Relaxed structures: WMoPt2

A uniaxial stress strained WMoPt2 along [001]. Positive strain is tensile. Indices refer to the conventional cell of the ordered crystal (Pm). The atoms and the rest of the lattice relaxed, so that the only stress is the imposed one.

WMoPt2 (Pm), +1.5% uniaxial strain along [001], relaxed in r2SCAN (VASP):
{"group": "Pm", "cell": {"a": 5.603, "b": 4.475, "c": 5.638, "beta": 119.17}, "sites": [["Mo", "1a", 0.1575, 0, 0.8179], ["Mo", "1b", 0.3351, 0.5, 0.667], ["Pt", "1a", 0.6709, 0, 0.8372], ["Pt", "1b", 0.3346, 0.5, 0.1658], ["Pt", "1b", 0.8364, 0.5, 0.6698], ["Pt", "1b", 0.8374, 0.5, 0.1676], ["W", "1a", 0.1614, 0, 0.3398], ["W", "1a", 0.6674, 0, 0.3352]]}

WMoPt2 (Pm), +1.5% uniaxial strain along [001], relaxed in PBEsol (VASP):
{"group": "Pm", "cell": {"a": 5.573, "b": 4.449, "c": 5.6, "beta": 119.15}, "sites": [["Mo", "1a", 0.1586, 0, 0.82], ["Mo", "1b", 0.3347, 0.5, 0.6671], ["Pt", "1a", 0.6696, 0, 0.8362], ["Pt", "1b", 0.3347, 0.5, 0.166], ["Pt", "1b", 0.8366, 0.5, 0.6699], ["Pt", "1b", 0.8373, 0.5, 0.1673], ["W", "1a", 0.1618, 0, 0.3387], ["W", "1a", 0.6672, 0, 0.335]]}

WMoPt2 (Pm), +3% uniaxial strain along [001], relaxed in r2SCAN (VASP):
{"group": "Pm", "cell": {"a": 5.6, "b": 4.462, "c": 5.628, "beta": 118.09}, "sites": [["Mo", "1a", 0.1557, 0, 0.8163], ["Mo", "1b", 0.3374, 0.5, 0.6657], ["Pt", "1a", 0.6706, 0, 0.839], ["Pt", "1b", 0.333, 0.5, 0.1628], ["Pt", "1b", 0.8379, 0.5, 0.6704], ["Pt", "1b", 0.8379, 0.5, 0.1697], ["W", "1a", 0.1615, 0, 0.3398], ["W", "1a", 0.6666, 0, 0.3366]]}

WMoPt2 (Pm), +3% uniaxial strain along [001], relaxed in PBEsol (VASP):
{"group": "Pm", "cell": {"a": 5.57, "b": 4.435, "c": 5.593, "beta": 118.09}, "sites": [["Mo", "1a", 0.1569, 0, 0.8187], ["Mo", "1b", 0.3365, 0.5, 0.6658], ["Pt", "1a", 0.669, 0, 0.8376], ["Pt", "1b", 0.3337, 0.5, 0.1634], ["Pt", "1b", 0.838, 0.5, 0.169], ["Pt", "1b", 0.8382, 0.5, 0.6706], ["W", "1a", 0.1617, 0, 0.3388], ["W", "1a", 0.6667, 0, 0.3365]]}

WMoPt2 (Pm), +4.5% uniaxial strain along [001], relaxed in r2SCAN (VASP):
{"group": "Pm", "cell": {"a": 5.593, "b": 4.448, "c": 5.62, "beta": 117.0}, "sites": [["Mo", "1a", 0.1541, 0, 0.8146], ["Mo", "1b", 0.3401, 0.5, 0.6638], ["Pt", "1a", 0.6707, 0, 0.8412], ["Pt", "1b", 0.3308, 0.5, 0.1589], ["Pt", "1b", 0.8379, 0.5, 0.172], ["Pt", "1b", 0.8401, 0.5, 0.6717], ["W", "1a", 0.1614, 0, 0.3397], ["W", "1a", 0.6654, 0, 0.3384]]}

WMoPt2 (Pm), +4.5% uniaxial strain along [001], relaxed in PBEsol (VASP):
{"group": "Pm", "cell": {"a": 5.566, "b": 4.421, "c": 5.586, "beta": 117.01}, "sites": [["Mo", "1a", 0.1553, 0, 0.8172], ["Mo", "1b", 0.3387, 0.5, 0.664], ["Pt", "1a", 0.6688, 0, 0.8395], ["Pt", "1b", 0.332, 0.5, 0.1599], ["Pt", "1b", 0.8381, 0.5, 0.1709], ["Pt", "1b", 0.8404, 0.5, 0.6719], ["W", "1a", 0.1613, 0, 0.3386], ["W", "1a", 0.6659, 0, 0.3384]]}

WMoPt2 (Pm), +4.5% uniaxial strain along [001], other dimensions held, relaxed in r2SCAN (VASP):
{"group": "Pm", "cell": {"a": 5.668, "b": 4.488, "c": 5.713, "beta": 118.02}, "sites": [["Mo", "1a", 0.1541, 0, 0.8131], ["Mo", "1b", 0.3363, 0.5, 0.6643], ["Pt", "1a", 0.6711, 0, 0.8398], ["Pt", "1b", 0.333, 0.5, 0.1624], ["Pt", "1b", 0.8381, 0.5, 0.6711], ["Pt", "1b", 0.8382, 0.5, 0.1707], ["W", "1a", 0.1611, 0, 0.3406], ["W", "1a", 0.6686, 0, 0.3382]]}

WMoPt2 (Pm), +4.5% uniaxial strain along [001], other dimensions held, relaxed in PBEsol (VASP):
{"group": "Pm", "cell": {"a": 5.636, "b": 4.462, "c": 5.672, "beta": 117.98}, "sites": [["Mo", "1a", 0.1555, 0, 0.816], ["Mo", "1b", 0.3357, 0.5, 0.6646], ["Pt", "1a", 0.6695, 0, 0.8384], ["Pt", "1b", 0.3335, 0.5, 0.1629], ["Pt", "1b", 0.8382, 0.5, 0.1699], ["Pt", "1b", 0.8385, 0.5, 0.6713], ["W", "1a", 0.1613, 0, 0.3395], ["W", "1a", 0.6682, 0, 0.3378]]}
